Relaxed structures: WTe2

In a sheet of WTe2, one W atom in 12 was replaced by Sc or Sb. All runs used one cell of 36 atoms, in which the atoms and the in-plane lattice relaxed.

A sheet of WTe2, relaxed in LDA (GPAW):
36
Lattice="10.3832 -5.9947 0 0 11.9895 0 0 0 16.6459" pbc="T T F"
Te 8.653 -4.996 6.524
Te 3.461 -1.998 6.524
Te 6.922 -1.998 6.524
Te 1.731 0.999 6.524
Te 5.192 0.999 6.524
Te 8.653 0.999 6.524
Te 0 3.996 6.524
Te 3.461 3.996 6.524
Te 6.922 3.996 6.524
Te 1.731 6.994 6.524
Te 5.192 6.994 6.524
Te 0 9.991 6.524
W 6.922 -3.996 8.323
W 1.731 -0.999 8.323
W 5.192 -0.999 8.323
W 8.653 -0.999 8.323
W 0 1.998 8.323
W 3.461 1.998 8.323
W 6.922 1.998 8.323
W 1.731 4.996 8.323
W 5.192 4.996 8.323
W 8.653 4.996 8.323
W 0 7.993 8.323
W 3.461 7.993 8.323
Te 8.653 -4.996 10.122
Te 3.461 -1.998 10.122
Te 6.922 -1.998 10.122
Te 1.731 0.999 10.122
Te 5.192 0.999 10.122
Te 8.653 0.999 10.122
Te 0 3.996 10.122
Te 3.461 3.996 10.122
Te 6.922 3.996 10.122
Te 1.731 6.994 10.122
Te 5.192 6.994 10.122
Te 0 9.991 10.122

Sc substituting for W in a sheet of WTe2, 1 in 12, spin-polarized, relaxed in LDA (GPAW):
36
Lattice="10.4276 -6.0204 0 0 12.0407 0 0 0 16.6459" pbc="T T F"
Te 3.531 -2.038 6.477
Te 1.828 0.952 6.496
Te 5.268 0.971 6.477
Te 8.691 1.067 6.477
Te 6.896 3.983 6.477
Te 0 4.117 6.496
Te 5.159 6.991 6.477
Te 8.6 6.972 6.496
Te 1.737 7.087 6.477
Te 6.988 -2.028 6.595
Te 3.44 3.993 6.595
Te 0 10.076 6.595
W 1.883 -1.068 8.323
W 5.189 -0.989 8.323
W 8.707 -0.845 8.323
W 3.604 1.913 8.323
Sc 0 2.007 8.323
W 6.952 2.007 8.323
W 5.239 5.031 8.323
W 8.544 4.952 8.323
W 1.721 5.175 8.323
W 6.823 7.933 8.323
W 0 7.998 8.323
W 3.476 8.027 8.323
Te 6.988 -2.028 10.051
Te 1.828 0.952 10.15
Te 3.44 3.993 10.051
Te 0 4.117 10.15
Te 8.6 6.972 10.15
Te 0 10.076 10.051
Te 3.531 -2.038 10.169
Te 5.268 0.971 10.169
Te 8.691 1.067 10.169
Te 6.896 3.983 10.169
Te 5.159 6.991 10.169
Te 1.737 7.087 10.169

Sb substituting for W in a sheet of WTe2, 1 in 12, spin-polarized, relaxed in LDA (GPAW):
36
Lattice="10.562 -6.098 0 0 12.196 0 0 0 16.6459" pbc="T T F"
Te 3.611 -2.085 6.492
Te 5.372 0.964 6.492
Te 8.801 1.121 6.492
Te 6.951 4.013 6.492
Te 5.19 7.062 6.492
Te 1.761 7.219 6.492
Te 7.078 -2.054 6.583
Te 1.972 0.894 6.561
Te 3.484 4.044 6.583
Te 0 4.31 6.561
Te 8.59 6.992 6.561
Te 0 10.205 6.583
W 5.297 -1.025 8.323
W 8.758 -0.822 8.323
Sb 0 2.033 8.323
W 3.711 1.973 8.323
W 7.041 2.033 8.323
W 8.655 4.947 8.323
W 5.265 5.073 8.323
W 1.804 5.276 8.323
W 0 8.149 8.323
W 3.521 8.131 8.323
W 6.851 8.071 8.323
W 1.907 11.045 8.323
Te 7.078 -2.054 10.062
Te 1.972 0.894 10.085
Te 3.484 4.044 10.062
Te 0 4.31 10.085
Te 8.59 6.992 10.085
Te 0 10.205 10.062
Te 3.611 -2.085 10.154
Te 5.372 0.964 10.154
Te 8.801 1.121 10.154
Te 6.951 4.013 10.154
Te 5.19 7.062 10.154
Te 1.761 7.219 10.154
